Relaxed structures: Mg5ZnS2Te4

Biaxial strain was applied to Mg5ZnS2Te4 in the (0001) plane. Positive strain is tensile. The atoms and the rest of the lattice relaxed, so that the only stress is the imposed one.

Mg5ZnS2Te4 (P3m1), relaxed in HSE06 (our DFT code):
{"group": "P3m1", "cell": {"a": 4.335, "c": 21.426}, "sites": [["Mg", "1a", 0, 0, 0.5133], ["Mg", "1b", "1/3", "2/3", 0.1501], ["Mg", "1b", "1/3", "2/3", 0.657], ["Mg", "1c", "2/3", "1/3", 0.3315], ["Mg", "1c", "2/3", "1/3", 0.8382], ["S", "1a", 0, 0, 0.1218], ["S", "1a", 0, 0, 0.6274], ["Te", "1b", "1/3", "2/3", 0.2806], ["Te", "1b", "1/3", "2/3", 0.7873], ["Te", "1c", "2/3", "1/3", 0.4618], ["Te", "1c", "2/3", "1/3", 0.9689], ["Zn", "1a", 0, 0, 0.0122]]}

Mg5ZnS2Te4 (P3m1), relaxed in HSEsol (our DFT code):
{"group": "P3m1", "cell": {"a": 4.301, "c": 21.274}, "sites": [["Mg", "1a", 0, 0, 0.5134], ["Mg", "1b", "1/3", "2/3", 0.1494], ["Mg", "1b", "1/3", "2/3", 0.6571], ["Mg", "1c", "2/3", "1/3", 0.3313], ["Mg", "1c", "2/3", "1/3", 0.8389], ["S", "1a", 0, 0, 0.1214], ["S", "1a", 0, 0, 0.6278], ["Te", "1b", "1/3", "2/3", 0.2799], ["Te", "1b", "1/3", "2/3", 0.7875], ["Te", "1c", "2/3", "1/3", 0.4616], ["Te", "1c", "2/3", "1/3", 0.9696], ["Zn", "1a", 0, 0, 0.0122]]}

Mg5ZnS2Te4 (P3m1), relaxed in AM05 (SIESTA):
{"group": "P3m1", "cell": {"a": 4.366, "c": 21.477}, "sites": [["Mg", "1a", 0, 0, 0.5131], ["Mg", "1b", "1/3", "2/3", 0.1487], ["Mg", "1b", "1/3", "2/3", 0.6571], ["Mg", "1c", "2/3", "1/3", 0.3308], ["Mg", "1c", "2/3", "1/3", 0.839], ["S", "1a", 0, 0, 0.1216], ["S", "1a", 0, 0, 0.628], ["Te", "1b", "1/3", "2/3", 0.2797], ["Te", "1b", "1/3", "2/3", 0.788], ["Te", "1c", "2/3", "1/3", 0.4617], ["Te", "1c", "2/3", "1/3", 0.9701], ["Zn", "1a", 0, 0, 0.0124]]}

Mg5ZnS2Te4 (P3m1), -1.2% biaxial strain in the (0001) plane, relaxed in HSE06 (our DFT code):
{"group": "P3m1", "cell": {"a": 4.283, "c": 21.607}, "sites": [["Mg", "1a", 0, 0, 0.5138], ["Mg", "1b", "1/3", "2/3", 0.1506], ["Mg", "1b", "1/3", "2/3", 0.6576], ["Mg", "1c", "2/3", "1/3", 0.3321], ["Mg", "1c", "2/3", "1/3", 0.839], ["S", "1a", 0, 0, 0.1213], ["S", "1a", 0, 0, 0.627], ["Te", "1b", "1/3", "2/3", 0.2798], ["Te", "1b", "1/3", "2/3", 0.7867], ["Te", "1c", "2/3", "1/3", 0.4611], ["Te", "1c", "2/3", "1/3", 0.9684], ["Zn", "1a", 0, 0, 0.0127]]}

Mg5ZnS2Te4 (P3m1), -1.2% biaxial strain in the (0001) plane, relaxed in PBEsol (our DFT code):
{"group": "P3m1", "cell": {"a": 4.259, "c": 21.525}, "sites": [["Mg", "1a", 0, 0, 0.5142], ["Mg", "1b", "1/3", "2/3", 0.1493], ["Mg", "1b", "1/3", "2/3", 0.6578], ["Mg", "1c", "2/3", "1/3", 0.3317], ["Mg", "1c", "2/3", "1/3", 0.8401], ["S", "1a", 0, 0, 0.1206], ["S", "1a", 0, 0, 0.6277], ["Te", "1b", "1/3", "2/3", 0.2785], ["Te", "1b", "1/3", "2/3", 0.7869], ["Te", "1c", "2/3", "1/3", 0.4607], ["Te", "1c", "2/3", "1/3", 0.9696], ["Zn", "1a", 0, 0, 0.0128]]}

Mg5ZnS2Te4 (P3m1), -1.2% biaxial strain in the (0001) plane, relaxed in r2SCAN (our DFT code):
{"group": "P3m1", "cell": {"a": 4.281, "c": 21.585}, "sites": [["Mg", "1a", 0, 0, 0.5137], ["Mg", "1b", "1/3", "2/3", 0.1501], ["Mg", "1b", "1/3", "2/3", 0.6578], ["Mg", "1c", "2/3", "1/3", 0.3319], ["Mg", "1c", "2/3", "1/3", 0.8394], ["S", "1a", 0, 0, 0.1209], ["S", "1a", 0, 0, 0.6271], ["Te", "1b", "1/3", "2/3", 0.2794], ["Te", "1b", "1/3", "2/3", 0.787], ["Te", "1c", "2/3", "1/3", 0.461], ["Te", "1c", "2/3", "1/3", 0.969], ["Zn", "1a", 0, 0, 0.0127]]}

Mg5ZnS2Te4 (P3m1), -1.2% biaxial strain in the (0001) plane, relaxed in AM05 (SIESTA):
{"group": "P3m1", "cell": {"a": 4.314, "c": 21.672}, "sites": [["Mg", "1a", 0, 0, 0.5137], ["Mg", "1b", "1/3", "2/3", 0.1492], ["Mg", "1b", "1/3", "2/3", 0.6578], ["Mg", "1c", "2/3", "1/3", 0.3314], ["Mg", "1c", "2/3", "1/3", 0.8397], ["S", "1a", 0, 0, 0.121], ["S", "1a", 0, 0, 0.6276], ["Te", "1b", "1/3", "2/3", 0.2789], ["Te", "1b", "1/3", "2/3", 0.7873], ["Te", "1c", "2/3", "1/3", 0.4609], ["Te", "1c", "2/3", "1/3", 0.9696], ["Zn", "1a", 0, 0, 0.0129]]}

Mg5ZnS2Te4 (P3m1), +1.2% biaxial strain in the (0001) plane, relaxed in HSE06 (our DFT code):
{"group": "P3m1", "cell": {"a": 4.387, "c": 21.248}, "sites": [["Mg", "1a", 0, 0, 0.5127], ["Mg", "1b", "1/3", "2/3", 0.1497], ["Mg", "1b", "1/3", "2/3", 0.6564], ["Mg", "1c", "2/3", "1/3", 0.3309], ["Mg", "1c", "2/3", "1/3", 0.8374], ["S", "1a", 0, 0, 0.1223], ["S", "1a", 0, 0, 0.6277], ["Te", "1b", "1/3", "2/3", 0.2813], ["Te", "1b", "1/3", "2/3", 0.7879], ["Te", "1c", "2/3", "1/3", 0.4625], ["Te", "1c", "2/3", "1/3", 0.9693], ["Zn", "1a", 0, 0, 0.0118]]}

Mg5ZnS2Te4 (P3m1), +1.2% biaxial strain in the (0001) plane, relaxed in PBEsol (our DFT code):
{"group": "P3m1", "cell": {"a": 4.363, "c": 21.14}, "sites": [["Mg", "1a", 0, 0, 0.513], ["Mg", "1b", "1/3", "2/3", 0.1482], ["Mg", "1b", "1/3", "2/3", 0.6564], ["Mg", "1c", "2/3", "1/3", 0.3305], ["Mg", "1c", "2/3", "1/3", 0.8384], ["S", "1a", 0, 0, 0.1218], ["S", "1a", 0, 0, 0.6286], ["Te", "1b", "1/3", "2/3", 0.2801], ["Te", "1b", "1/3", "2/3", 0.7882], ["Te", "1c", "2/3", "1/3", 0.4622], ["Te", "1c", "2/3", "1/3", 0.9706], ["Zn", "1a", 0, 0, 0.012]]}

Mg5ZnS2Te4 (P3m1), +1.2% biaxial strain in the (0001) plane, relaxed in r2SCAN (our DFT code):
{"group": "P3m1", "cell": {"a": 4.385, "c": 21.23}, "sites": [["Mg", "1a", 0, 0, 0.5126], ["Mg", "1b", "1/3", "2/3", 0.1492], ["Mg", "1b", "1/3", "2/3", 0.6566], ["Mg", "1c", "2/3", "1/3", 0.3307], ["Mg", "1c", "2/3", "1/3", 0.8378], ["S", "1a", 0, 0, 0.1219], ["S", "1a", 0, 0, 0.6278], ["Te", "1b", "1/3", "2/3", 0.281], ["Te", "1b", "1/3", "2/3", 0.7882], ["Te", "1c", "2/3", "1/3", 0.4623], ["Te", "1c", "2/3", "1/3", 0.9699], ["Zn", "1a", 0, 0, 0.0118]]}

Mg5ZnS2Te4 (P3m1), +1.2% biaxial strain in the (0001) plane, relaxed in AM05 (SIESTA):
{"group": "P3m1", "cell": {"a": 4.419, "c": 21.281}, "sites": [["Mg", "1a", 0, 0, 0.5124], ["Mg", "1b", "1/3", "2/3", 0.1482], ["Mg", "1b", "1/3", "2/3", 0.6564], ["Mg", "1c", "2/3", "1/3", 0.3301], ["Mg", "1c", "2/3", "1/3", 0.8383], ["S", "1a", 0, 0, 0.1222], ["S", "1a", 0, 0, 0.6284], ["Te", "1b", "1/3", "2/3", 0.2805], ["Te", "1b", "1/3", "2/3", 0.7887], ["Te", "1c", "2/3", "1/3", 0.4623], ["Te", "1c", "2/3", "1/3", 0.9707], ["Zn", "1a", 0, 0, 0.012]]}

Mg5ZnS2Te4 (P3m1), +2.4% biaxial strain in the (0001) plane, relaxed in HSE06 (our DFT code):
{"group": "P3m1", "cell": {"a": 4.439, "c": 21.073}, "sites": [["Mg", "1a", 0, 0, 0.5121], ["Mg", "1b", "1/3", "2/3", 0.1494], ["Mg", "1b", "1/3", "2/3", 0.6559], ["Mg", "1c", "2/3", "1/3", 0.3303], ["Mg", "1c", "2/3", "1/3", 0.8366], ["S", "1a", 0, 0, 0.1228], ["S", "1a", 0, 0, 0.628], ["Te", "1b", "1/3", "2/3", 0.2821], ["Te", "1b", "1/3", "2/3", 0.7885], ["Te", "1c", "2/3", "1/3", 0.4631], ["Te", "1c", "2/3", "1/3", 0.9697], ["Zn", "1a", 0, 0, 0.0113]]}

Mg5ZnS2Te4 (P3m1), +2.4% biaxial strain in the (0001) plane, relaxed in PBEsol (our DFT code):
{"group": "P3m1", "cell": {"a": 4.414, "c": 20.949}, "sites": [["Mg", "1a", 0, 0, 0.5124], ["Mg", "1b", "1/3", "2/3", 0.1478], ["Mg", "1b", "1/3", "2/3", 0.6558], ["Mg", "1c", "2/3", "1/3", 0.3298], ["Mg", "1c", "2/3", "1/3", 0.8376], ["S", "1a", 0, 0, 0.1224], ["S", "1a", 0, 0, 0.6289], ["Te", "1b", "1/3", "2/3", 0.281], ["Te", "1b", "1/3", "2/3", 0.7888], ["Te", "1c", "2/3", "1/3", 0.4629], ["Te", "1c", "2/3", "1/3", 0.971], ["Zn", "1a", 0, 0, 0.0115]]}

Mg5ZnS2Te4 (P3m1), +2.4% biaxial strain in the (0001) plane, relaxed in r2SCAN (our DFT code):
{"group": "P3m1", "cell": {"a": 4.437, "c": 21.056}, "sites": [["Mg", "1a", 0, 0, 0.512], ["Mg", "1b", "1/3", "2/3", 0.1489], ["Mg", "1b", "1/3", "2/3", 0.6561], ["Mg", "1c", "2/3", "1/3", 0.3301], ["Mg", "1c", "2/3", "1/3", 0.837], ["S", "1a", 0, 0, 0.1224], ["S", "1a", 0, 0, 0.6281], ["Te", "1b", "1/3", "2/3", 0.2818], ["Te", "1b", "1/3", "2/3", 0.7889], ["Te", "1c", "2/3", "1/3", 0.463], ["Te", "1c", "2/3", "1/3", 0.9703], ["Zn", "1a", 0, 0, 0.0114]]}

Mg5ZnS2Te4 (P3m1), +2.4% biaxial strain in the (0001) plane, relaxed in HSEsol (our DFT code):
{"group": "P3m1", "cell": {"a": 4.404, "c": 20.902}, "sites": [["Mg", "1a", 0, 0, 0.5122], ["Mg", "1b", "1/3", "2/3", 0.1485], ["Mg", "1b", "1/3", "2/3", 0.6559], ["Mg", "1c", "2/3", "1/3", 0.3301], ["Mg", "1c", "2/3", "1/3", 0.8372], ["S", "1a", 0, 0, 0.1225], ["S", "1a", 0, 0, 0.6285], ["Te", "1b", "1/3", "2/3", 0.2815], ["Te", "1b", "1/3", "2/3", 0.7887], ["Te", "1c", "2/3", "1/3", 0.463], ["Te", "1c", "2/3", "1/3", 0.9705], ["Zn", "1a", 0, 0, 0.0113]]}

Mg5ZnS2Te4 (P3m1), +2.4% biaxial strain in the (0001) plane, relaxed in AM05 (SIESTA):
{"group": "P3m1", "cell": {"a": 4.471, "c": 21.089}, "sites": [["Mg", "1a", 0, 0, 0.5118], ["Mg", "1b", "1/3", "2/3", 0.1477], ["Mg", "1b", "1/3", "2/3", 0.6558], ["Mg", "1c", "2/3", "1/3", 0.3295], ["Mg", "1c", "2/3", "1/3", 0.8374], ["S", "1a", 0, 0, 0.1227], ["S", "1a", 0, 0, 0.6287], ["Te", "1b", "1/3", "2/3", 0.2813], ["Te", "1b", "1/3", "2/3", 0.7893], ["Te", "1c", "2/3", "1/3", 0.463], ["Te", "1c", "2/3", "1/3", 0.9711], ["Zn", "1a", 0, 0, 0.0115]]}

Mg5ZnS2Te4 (P3m1), +2.4% biaxial strain in the (0001) plane, other dimensions held, relaxed in HSE06 (our DFT code):
{"group": "P3m1", "cell": {"a": 4.439, "c": 21.426}, "sites": [["Mg", "1a", 0, 0, 0.5123], ["Mg", "1b", "1/3", "2/3", 0.15], ["Mg", "1b", "1/3", "2/3", 0.6567], ["Mg", "1c", "2/3", "1/3", 0.3308], ["Mg", "1c", "2/3", "1/3", 0.8373], ["S", "1a", 0, 0, 0.1219], ["S", "1a", 0, 0, 0.6273], ["Te", "1b", "1/3", "2/3", 0.2817], ["Te", "1b", "1/3", "2/3", 0.7883], ["Te", "1c", "2/3", "1/3", 0.4626], ["Te", "1c", "2/3", "1/3", 0.9694], ["Zn", "1a", 0, 0, 0.0117]]}

Mg5ZnS2Te4 (P3m1), +2.4% biaxial strain in the (0001) plane, other dimensions held, relaxed in PBEsol (our DFT code):
{"group": "P3m1", "cell": {"a": 4.414, "c": 21.333}, "sites": [["Mg", "1a", 0, 0, 0.5127], ["Mg", "1b", "1/3", "2/3", 0.1485], ["Mg", "1b", "1/3", "2/3", 0.6567], ["Mg", "1c", "2/3", "1/3", 0.3304], ["Mg", "1c", "2/3", "1/3", 0.8383], ["S", "1a", 0, 0, 0.1214], ["S", "1a", 0, 0, 0.628], ["Te", "1b", "1/3", "2/3", 0.2805], ["Te", "1b", "1/3", "2/3", 0.7885], ["Te", "1c", "2/3", "1/3", 0.4623], ["Te", "1c", "2/3", "1/3", 0.9707], ["Zn", "1a", 0, 0, 0.0119]]}

Mg5ZnS2Te4 (P3m1), +2.4% biaxial strain in the (0001) plane, other dimensions held, relaxed in r2SCAN (our DFT code):
{"group": "P3m1", "cell": {"a": 4.437, "c": 21.407}, "sites": [["Mg", "1a", 0, 0, 0.5123], ["Mg", "1b", "1/3", "2/3", 0.1495], ["Mg", "1b", "1/3", "2/3", 0.6568], ["Mg", "1c", "2/3", "1/3", 0.3306], ["Mg", "1c", "2/3", "1/3", 0.8377], ["S", "1a", 0, 0, 0.1215], ["S", "1a", 0, 0, 0.6274], ["Te", "1b", "1/3", "2/3", 0.2814], ["Te", "1b", "1/3", "2/3", 0.7886], ["Te", "1c", "2/3", "1/3", 0.4625], ["Te", "1c", "2/3", "1/3", 0.97], ["Zn", "1a", 0, 0, 0.0118]]}

Mg5ZnS2Te4 (P3m1), +2.4% biaxial strain in the (0001) plane, other dimensions held, relaxed in AM05 (SIESTA):
{"group": "P3m1", "cell": {"a": 4.471, "c": 21.477}, "sites": [["Mg", "1a", 0, 0, 0.512], ["Mg", "1b", "1/3", "2/3", 0.1485], ["Mg", "1b", "1/3", "2/3", 0.6568], ["Mg", "1c", "2/3", "1/3", 0.33], ["Mg", "1c", "2/3", "1/3", 0.8381], ["S", "1a", 0, 0, 0.1217], ["S", "1a", 0, 0, 0.6278], ["Te", "1b", "1/3", "2/3", 0.2809], ["Te", "1b", "1/3", "2/3", 0.7891], ["Te", "1c", "2/3", "1/3", 0.4624], ["Te", "1c", "2/3", "1/3", 0.9708], ["Zn", "1a", 0, 0, 0.0119]]}
